Relaxed structures: TiVO4

Biaxial strain was applied to TiVO4 in the (001) plane. Positive strain is tensile. Indices refer to the conventional cell of the ordered crystal (Pmn21). On the tetragonal axes of the simpler crystal in which Ti and V aren't told apart, (001) is of the type {100}. The atoms and the rest of the lattice relaxed, so that the only stress is the imposed one.

TiVO4 (Pmn21), spin-polarized, relaxed in PBEsol (Quantum ESPRESSO):
{"group": "Pmn2_1", "cell": {"a": 2.874, "b": 9.17, "c": 4.568}, "sites": [["O", "2a", 0, 0.0257, 0.7065], ["O", "2a", 0, 0.2187, 0.3092], ["O", "2a", 0, 0.5294, 0.6991], ["O", "2a", 0, 0.727, 0.302], ["Ti", "2a", 0, 0.3739, 0.9912], ["V", "2a", 0, 0.8793, 0.992]]}

TiVO4 (Pmn21), +0.5% biaxial strain in the (001) plane, spin-polarized, relaxed in PBEsol (Quantum ESPRESSO):
{"group": "Pmn2_1", "cell": {"a": 2.889, "b": 9.216, "c": 4.54}, "sites": [["O", "2a", 0, 0.0269, 0.709], ["O", "2a", 0, 0.2173, 0.3071], ["O", "2a", 0, 0.5306, 0.7014], ["O", "2a", 0, 0.7256, 0.2999], ["Ti", "2a", 0, 0.374, 0.9909], ["V", "2a", 0, 0.8793, 0.9917]]}

TiVO4 (Pmn21), +1% biaxial strain in the (001) plane, spin-polarized, relaxed in PBEsol (Quantum ESPRESSO):
{"group": "Pmn2_1", "cell": {"a": 2.903, "b": 9.262, "c": 4.511}, "sites": [["O", "2a", 0, 0.0279, 0.7112], ["O", "2a", 0, 0.2161, 0.3053], ["O", "2a", 0, 0.5316, 0.7037], ["O", "2a", 0, 0.7244, 0.2983], ["Ti", "2a", 0, 0.3741, 0.9905], ["V", "2a", 0, 0.8793, 0.9912]]}

TiVO4 (Pmn21), +1.5% biaxial strain in the (001) plane, spin-polarized, relaxed in PBEsol (Quantum ESPRESSO):
{"group": "Pmn2_1", "cell": {"a": 2.917, "b": 9.308, "c": 4.483}, "sites": [["O", "2a", 0, 0.0288, 0.7132], ["O", "2a", 0, 0.2149, 0.3038], ["O", "2a", 0, 0.5326, 0.7057], ["O", "2a", 0, 0.7232, 0.2969], ["Ti", "2a", 0, 0.3742, 0.99], ["V", "2a", 0, 0.8793, 0.9905]]}

TiVO4 (Pmn21), +1.5% biaxial strain in the (001) plane, other dimensions held, spin-polarized, relaxed in PBEsol (Quantum ESPRESSO):
{"group": "Pmn2_1", "cell": {"a": 2.917, "b": 9.308, "c": 4.568}, "sites": [["O", "2a", 0, 0.027, 0.7094], ["O", "2a", 0, 0.2163, 0.3103], ["O", "2a", 0, 0.5305, 0.7015], ["O", "2a", 0, 0.7245, 0.3032], ["Ti", "2a", 0, 0.3749, 0.9871], ["V", "2a", 0, 0.8801, 0.9884]]}
